Relaxed structures: CoZnOS

Biaxial strain was applied to CoZnOS in the (0001) plane. Positive strain is tensile. Indices refer to the conventional cell of the ordered crystal (P3m1). The atoms and the rest of the lattice relaxed, so that the only stress is the imposed one.

CoZnOS (P3m1), spin-polarized, relaxed in PBEsol (VASP):
{"group": "P3m1", "cell": {"a": 3.439, "c": 5.707}, "sites": [["Co", "1b", "1/3", "2/3", 0.47], ["O", "1a", 0, 0, 0.3857], ["S", "1b", "1/3", "2/3", 0.8605], ["Zn", "1a", 0, 0, 0.0445]]}

CoZnOS (P3m1), -2.4% biaxial strain in the (0001) plane, spin-polarized, relaxed in PBEsol (VASP):
{"group": "P3m1", "cell": {"a": 3.356, "c": 5.807}, "sites": [["Co", "1b", "1/3", "2/3", 0.4733], ["O", "1a", 0, 0, 0.3832], ["S", "1b", "1/3", "2/3", 0.8552], ["Zn", "1a", 0, 0, 0.049]]}

CoZnOS (P3m1), -1.2% biaxial strain in the (0001) plane, spin-polarized, relaxed in PBEsol (VASP):
{"group": "P3m1", "cell": {"a": 3.398, "c": 5.757}, "sites": [["Co", "1b", "1/3", "2/3", 0.4716], ["O", "1a", 0, 0, 0.3845], ["S", "1b", "1/3", "2/3", 0.8578], ["Zn", "1a", 0, 0, 0.0467]]}

CoZnOS (P3m1), +1.2% biaxial strain in the (0001) plane, spin-polarized, relaxed in PBEsol (VASP):
{"group": "P3m1", "cell": {"a": 3.48, "c": 5.656}, "sites": [["Co", "1b", "1/3", "2/3", 0.4684], ["O", "1a", 0, 0, 0.3869], ["S", "1b", "1/3", "2/3", 0.8632], ["Zn", "1a", 0, 0, 0.0421]]}

CoZnOS (P3m1), +2.4% biaxial strain in the (0001) plane, spin-polarized, relaxed in PBEsol (VASP):
{"group": "P3m1", "cell": {"a": 3.521, "c": 5.606}, "sites": [["Co", "1b", "1/3", "2/3", 0.4669], ["O", "1a", 0, 0, 0.3879], ["S", "1b", "1/3", "2/3", 0.866], ["Zn", "1a", 0, 0, 0.0398]]}

CoZnOS (P3m1), +2.4% biaxial strain in the (0001) plane, other dimensions held, spin-polarized, relaxed in PBEsol (VASP):
{"group": "P3m1", "cell": {"a": 3.521, "c": 5.706}, "sites": [["Co", "1b", "1/3", "2/3", 0.4696], ["O", "1a", 0, 0, 0.385], ["S", "1b", "1/3", "2/3", 0.8651], ["Zn", "1a", 0, 0, 0.041]]}
